Relaxed structures: W2Ti2S3Se5

In W2Ti2S3Se5, every Ti atom was replaced by Zr, Ta or Re. Each began in the structure of W2Ti2S3Se5, and the atoms and the lattice relaxed within its symmetry.

W2Ta2S3Se5 (P3m1), relaxed in PBE+D3(BJ) (VASP):
{"group": "P3m1", "cell": {"a": 3.306, "c": 24.937}, "sites": [["S", "1a", 0, 0, 0.4395], ["S", "1a", 0, 0, 0.9392], ["S", "1c", "2/3", "1/3", 0.69], ["Se", "1a", 0, 0, 0.3114], ["Se", "1a", 0, 0, 0.8074], ["Se", "1c", "2/3", "1/3", 0.0559], ["Se", "1c", "2/3", "1/3", 0.1904], ["Se", "1c", "2/3", "1/3", 0.5583], ["Ta", "1a", 0, 0, 0.6283], ["Ta", "1c", "2/3", "1/3", 0.8773], ["W", "1a", 0, 0, 0.1232], ["W", "1c", "2/3", "1/3", 0.3791]]}

W2Re2S3Se5 (P3m1), unstable to distortion according to a learned potential, relaxed in PBE+D3(BJ) (VASP):
{"group": "P3m1", "cell": {"a": 3.214, "c": 24.96}, "sites": [["Re", "1a", 0, 0, 0.6305], ["Re", "1c", "2/3", "1/3", 0.8764], ["S", "1a", 0, 0, 0.443], ["S", "1a", 0, 0, 0.9351], ["S", "1c", "2/3", "1/3", 0.6902], ["Se", "1a", 0, 0, 0.3121], ["Se", "1a", 0, 0, 0.8047], ["Se", "1c", "2/3", "1/3", 0.0536], ["Se", "1c", "2/3", "1/3", 0.1909], ["Se", "1c", "2/3", "1/3", 0.56], ["W", "1a", 0, 0, 0.1223], ["W", "1c", "2/3", "1/3", 0.3812]]}

W2Ta2S3Se5 (P3m1), held on the lattice of W2Ti2S3Se5, relaxed in PBE+D3(BJ) (VASP):
{"group": "P3m1", "cell": {"a": 3.303, "c": 24.671}, "sites": [["S", "1a", 0, 0, 0.4402], ["S", "1a", 0, 0, 0.9397], ["S", "1c", "2/3", "1/3", 0.6905], ["Se", "1a", 0, 0, 0.3108], ["Se", "1a", 0, 0, 0.8067], ["Se", "1c", "2/3", "1/3", 0.0554], ["Se", "1c", "2/3", "1/3", 0.1912], ["Se", "1c", "2/3", "1/3", 0.5575], ["Ta", "1a", 0, 0, 0.6282], ["Ta", "1c", "2/3", "1/3", 0.8773], ["W", "1a", 0, 0, 0.1233], ["W", "1c", "2/3", "1/3", 0.3792]]}
